Crystal record: BaP2HfO6 (R-3)

BaP2HfO6 was modelled from BaB2HfO6 (R-3) by replacing B by P.

We optimised the atoms and lattice with plane-wave r2SCAN in VASP, keeping the symmetry. For comparison we relaxed it with the hybrid HSE06 (VASP), PBEsol (VASP) and the machine-learned potential MACE-MPA-0+D3(BJ).

Computing times, on virtual CPUs of a shared Intel Xeon server
Method | k-points | One run
r2SCAN (VASP) | 6×6×6 | 5.4 min on 1 CPU
PBEsol (VASP) | 6×6×6 | 1.9 min on 1 CPU
mBEEF (VASP) | 6×6×6 | 3.4 min on 2 CPUs
LC-ωPBE (VASP) | 3×3×3 | 5.2 min on 16 CPUs
HSE06 (VASP) | 3×3×3 | 4.7 min on 16 CPUs
MACE-MPA-0+D3(BJ) | n/a | under 1 s on 1 CPU
One run is the wall time to compute the 10-atom cell from scratch, at fixed geometry with those k-points, plus any analysis of its bands, orbitals and charges, which differs between methods. Semilocal runs correct the energies, forces and stresses of LC-ωPBE (VASP) and HSE06 (VASP) for a coarse k-mesh, and a single run's time leaves them out.

The formation energy's elemental references include orthorhombic P. The HSE06 k-mesh is coarse, which can put its gap about 0.05 eV off.

Property | r2SCAN | HSE06 | PBEsol | MACE-MPA-0+D3(BJ)
Band gap (eV) | 3.07 | 3.83 | 2.67 | n/a
Formation energy (eV/atom) | −2.846 | −2.738 | −2.671 | −2.751
Volume per atom (Å³) | 14.93 | 15.00 | 14.69 | 14.94
Mean static permittivity | n/a | n/a | 14.7 | n/a
Bulk modulus (GPa) | 67 | n/a | 68 | 76
Harmonic-mean electron mass (m_e) | 0.727 | 0.722 | 0.725 | n/a
Harmonic-mean hole mass (m_e) | 0.82 | 0.79 | 0.85 | n/a

In r2SCAN the gap is direct; the valence edge is mainly O p and P p. LC-ωPBE typically makes a semiconductor's gap 4.5 eV too wide. The hybrid LC-ωPBE in the program VASP disagrees on the band gap, giving 9.12 eV.

At 0 K, PBEsol finds no imaginary vibration at the zone centre.

The crystal is trigonal (R-3). Its primitive cell in POSCAR format:
BaP2HfO6
1.0
-5.0462 0 0
2.5231 -4.3702 0
2.5231 1.4567 6.7712
P O Ba Hf
2 6 1 1
Direct
0.486 0.743 0.229
0.514 0.257 0.771
0.8145 0.0803 0.3202
0.1855 0.9197 0.6798
0.586 0.5057 0.3202
0.414 0.4943 0.6798
0.24 0.7342 0.3202
0.76 0.2658 0.6798
0 0 0
0 0.5 0.5

Hf has 6 O at 2.07 Å.